Crystal record: In5Al2GaS8 (C2)

This crystal was derived from In5Ga3Te8 (C2; itself made from InTe by substitution) by replacing 66.7% of the Ga by Al in an ordered pattern, then replacing Te by S.

How was it computed?
r2SCAN: meta-GGA DFT (VASP), gave the structure
PBEsol: plane-wave DFT (Quantum ESPRESSO), relaxed for itself
PET-OMat-S: machine-learned potential, relaxed for itself

Computing times, on virtual CPUs of a shared Intel Xeon server
Method | k-points | One run
r2SCAN (VASP) | 5×5×2 | not given
PBEsol (Quantum ESPRESSO) | 5×5×2 | 6.6 min on 8 CPUs
PBE0 (VASP) | 3×3×1 | not given
PET-OMat-S | n/a | under 1 s on 1 CPU
One run is the wall time to compute the 16-atom cell from scratch, at fixed geometry with those k-points, plus any analysis of its bands, orbitals and charges, which differs between methods.

An atom moved by 1.2 Å as the cell relaxed, so its bonds may not be those that it was built with. The formation energy's elemental references include the S8 molecule. A review of the runs doubts the band gap from PBE0 (VASP), as the run may have ended in a false, metastable or unconverged electronic or spin state.

Where are the atoms?
The crystal is monoclinic (C2). Its primitive cell in fractional coordinates:
a, b, c = 6.352, 6.352, 11.105 Å; α, β, γ = 90.04°, 90.04°, 57.53°
Ga 0.5304 0.4696 0
Al 0.9944 0.5053 0.2456
Al 0.4947 0.0056 0.7544
In 0.0409 0.9591 0
In 0.495 0.0064 0.2457
In 0.4977 0.5023 0.5
In 0.998 0.002 0.5
In 0.9936 0.505 0.7543
S 0.7701 0.7311 0.4077
S 0.0578 0.1187 0.2484
S 0.3805 0.4429 0.2445
S 0.7659 0.7266 0.0838
S 0.2734 0.2341 0.9162
S 0.5571 0.6195 0.7555
S 0.8813 0.9422 0.7516
S 0.2689 0.2299 0.5923

What is known of its stability?
At 0 K, PET-OMat-S finds it unstable, with imaginary vibration at the zone centre (down to 25i cm⁻¹).

What does the calculation predict?
Property | Method and value
Formation energy (eV/atom) | r2SCAN gives −0.772, PBEsol gives −0.631, PET-OMat-S gives −0.632
Volume per atom (Å³) | r2SCAN gives 23.63, PBEsol gives 22.72, PET-OMat-S gives 24.77

It has no band gap in r2SCAN. mBJ in the program VASP has no result, as it failed a test of convergence.